Relaxed structures: TaV2

One point defect at a time was put into TaV2: V vacancy; H interstitial. The perfect cell has 24 atoms. Its lattice was held, and the atoms relaxed.

A neutral H interstitial in TaV2 (Fd-3m), 24-atom cell, relaxed in r2SCAN:
25
Lattice="0 -5.0209 -5.0209 0 -5.0209 5.0209 -7.1006 0 0" pbc="T T T"
V -4.439 -5.024 -3.767
Ta -3.556 -7.529 -2.504
V -6.218 -6.283 -2.511
Ta -1.776 -5.021 -2.512
V -6.216 -3.767 -2.51
Ta -3.533 -2.536 -2.46
V -0.898 -7.538 -1.265
V -4.446 -5.016 -1.271
V -0.89 -2.515 -1.248
V -2.65 -8.804 -0.01
Ta -5.368 -7.559 -0.033
V -2.613 -6.253 -0.028
Ta -7.094 -5.027 -0.002
V -2.656 -3.78 0.024
Ta -5.327 -2.51 -0.001
V -2.661 -1.263 0.004
Ta -0.006 -0.008 0
H -4.035 -6.67 0.963
V -0.883 -7.546 1.256
V -4.441 -4.961 1.265
V -0.893 -2.521 1.258
V -6.232 -6.271 2.523
Ta -1.772 -5.029 2.522
V -6.224 -3.771 2.502
V -4.448 -5.025 3.776

A neutral H interstitial in TaV2 (Fd-3m), 24-atom cell, relaxed in PBEsol:
25
Lattice="0 -4.9854 -4.9854 0 -4.9854 4.9854 -7.0504 0 0" pbc="T T T"
V -4.405 -4.989 -3.739
Ta -3.531 -7.475 -2.486
V -6.174 -6.237 -2.495
Ta -1.762 -4.985 -2.495
V -6.171 -3.74 -2.49
Ta -3.505 -2.52 -2.437
V -0.89 -7.487 -1.257
V -4.413 -4.982 -1.259
V -0.883 -2.499 -1.239
V -2.638 -8.735 -0.01
Ta -5.336 -7.509 -0.037
V -2.595 -6.21 -0.026
Ta -7.043 -4.991 -0.002
V -2.636 -3.752 0.024
Ta -5.289 -2.491 -0.001
V -2.643 -1.254 0.006
Ta -0.006 -0.008 -0.001
H -4.008 -6.625 0.957
V -0.877 -7.49 1.246
V -0.885 -2.5 1.248
V -4.41 -4.927 1.257
V -6.184 -6.228 2.498
Ta -1.762 -4.995 2.504
V -6.183 -3.745 2.486
V -4.415 -4.988 3.748
